Computed properties of BaMnAs2O8 (C2/m)

The starting structure is a calculated one from the Alexandria database (agm002230906).

How was it computed?
Our DFT code relaxed the cell in HSE06, with our DFT code's soft PAW datasets, plane waves to 420 eV, Gaussian smearing of 0.02 eV. That geometry also served for PBEsol+U (VASP; U = 4 eV on Mn d). A copy was also relaxed with r2SCAN (our DFT code).

Computing times, on virtual CPUs of a shared AMD EPYC server
Method | k-points | One run
HSE06 (our DFT code) | 5×5×3 | 84 s on 4 CPUs
HSE06 (VASP) | 3×3×2 | not given
r2SCAN (our DFT code) | 5×5×3 | 1.8 min on 1 CPU
PBEsol+U (VASP) | 5×5×3 | not given
MGGAC (VASP) | 5×5×3 | not given
r2SCAN+rVV10 (our DFT code) | 5×5×3 | 49 s on 1 CPU
PBEsol+DMFT (w2dynamics) | 8×8×4 | not given
One run is the wall time to compute the 12-atom cell from scratch, at fixed geometry with those k-points, plus any analysis of its bands, orbitals and charges, which differs between methods. Semilocal runs correct the energies, forces and stresses of HSE06 (VASP) for a coarse k-mesh, and a single run's time leaves them out. DMFT's k-points and times are for primitive cells, which can have fewer atoms, and one run covers its bands and all the iterations of its loop.

The formation energy's elemental references include antiferromagnetic fcc Mn. Bulk BaMnAs2O8 was computed with parallel spins. At its relaxed geometry under PBEsol, the lower of two antiparallel starts ends about 15 meV per magnetic atom lower, so the moment, gap and stability given are not the ground state's.

Where are the atoms?
Monoclinic, C2/m (No. 12), with a = 8.186 Å, b = 5.324 Å, c = 7.787 Å, β = 94.2°
O 4i (0.226, 0, 0.526), 4i (0.688, 0, 0.108), 8j (0.009, 0.244, 0.324)
Mn 2c (0, 0, 1/2)
As 4i (0.632, 0, 0.308)
Ba 2a (0, 0, 0)

Mn has 6 O at 1.85 to 1.89 Å; As has 4 O at 1.66 to 1.71 Å.

What is known of its stability?
At 0 K, PBEsol in our DFT code finds no imaginary vibration at the zone centre.

What does the calculation predict?
Method | Band gap (eV) | Formation energy (eV/atom) | Spin moment per atom (μB) | Volume per atom (Å³)
HSE06 | 3.22 | −1.768 | 0.25 | 14.10
r2SCAN | 1.84 | −1.938 | 0.25 | 13.95
PBEsol+U | 1.42 | n/a | 0.25 | n/a

Dynamical mean-field theory (PBEsol+DMFT in w2dynamics; U = 6.8 eV and J = 0.76 eV on Mn d; a static U of 2 eV on As p and 8 eV on O p) describes the paramagnet at 600 K. Such results depend on U and J. The paramagnet is an insulator, but the Monte Carlo doesn't settle the size of its gap. It has unscreened d moments of up to 2.9 μB.